Relaxed structures: VReS2Te2

In VReS2Te2, every V atom was replaced by Ta or W. Each began in the structure of VReS2Te2, and the atoms and the lattice relaxed within its symmetry.

WReS2Te2 (P-6m2), held on the lattice of VReS2Te2, relaxed in PBE+D3(BJ) (VASP):
{"group": "P-6m2", "cell": {"a": 3.261, "c": 12.243}, "sites": [["Re", "1d", "1/3", "2/3", 0.5], ["S", "2h", "1/3", "2/3", 0.1243], ["Te", "2i", "2/3", "1/3", 0.3432], ["W", "1e", "2/3", "1/3", 0]]}
